Relaxed structures: Ga2O3

Biaxial strain was applied to Ga2O3 in the (0001) plane. Positive strain is tensile. The atoms and the rest of the lattice relaxed, so that the only stress is the imposed one.

Ga2O3 (R-3c), -2.4% biaxial strain in the (0001) plane, relaxed in r2SCAN:
{"group": "R-3c", "cell": {"a": 4.866, "c": 13.683}, "sites": [["Ga", "12c", 0, 0, 0.1463], ["O", "18e", 0, 0.3046, 0.25]]}

Ga2O3 (R-3c), -2.4% biaxial strain in the (0001) plane, relaxed in PBEsol:
{"group": "R-3c", "cell": {"a": 4.88, "c": 13.702}, "sites": [["Ga", "12c", 0, 0, 0.146], ["O", "18e", 0, 0.3037, 0.75]]}

Ga2O3 (R-3c), -1.2% biaxial strain in the (0001) plane, relaxed in r2SCAN:
{"group": "R-3c", "cell": {"a": 4.926, "c": 13.558}, "sites": [["Ga", "12c", 0, 0, 0.1454], ["O", "18e", 0, 0.304, 0.75]]}

Ga2O3 (R-3c), -1.2% biaxial strain in the (0001) plane, relaxed in PBEsol:
{"group": "R-3c", "cell": {"a": 4.94, "c": 13.573}, "sites": [["Ga", "12c", 0, 0, 0.1451], ["O", "18e", 0, 0.3032, 0.75]]}

Ga2O3 (R-3c), +1.2% biaxial strain in the (0001) plane, relaxed in r2SCAN:
{"group": "R-3c", "cell": {"a": 5.046, "c": 13.324}, "sites": [["Ga", "12c", 0, 0, 0.1438], ["O", "18e", 0, 0.3033, 0.75]]}

Ga2O3 (R-3c), +1.2% biaxial strain in the (0001) plane, relaxed in PBEsol:
{"group": "R-3c", "cell": {"a": 5.06, "c": 13.329}, "sites": [["Ga", "12c", 0, 0, 0.1435], ["O", "18e", 0, 0.3025, 0.25]]}

Ga2O3 (R-3c), +2.4% biaxial strain in the (0001) plane, relaxed in r2SCAN:
{"group": "R-3c", "cell": {"a": 5.106, "c": 13.213}, "sites": [["Ga", "12c", 0, 0, 0.1431], ["O", "18e", 0, 0.3031, 0.75]]}

Ga2O3 (R-3c), +2.4% biaxial strain in the (0001) plane, relaxed in PBEsol:
{"group": "R-3c", "cell": {"a": 5.12, "c": 13.214}, "sites": [["Ga", "12c", 0, 0, 0.1428], ["O", "18e", 0, 0.3023, 0.25]]}

Ga2O3 (R-3c), +2.4% biaxial strain in the (0001) plane, other dimensions held, relaxed in r2SCAN:
{"group": "R-3c", "cell": {"a": 5.106, "c": 13.443}, "sites": [["Ga", "12c", 0, 0, 0.1437], ["O", "18e", 0, 0.3033, 0.75]]}

Ga2O3 (R-3c), +2.4% biaxial strain in the (0001) plane, other dimensions held, relaxed in PBEsol:
{"group": "R-3c", "cell": {"a": 5.12, "c": 13.449}, "sites": [["Ga", "12c", 0, 0, 0.1436], ["O", "18e", 0, 0.3024, 0.25]]}
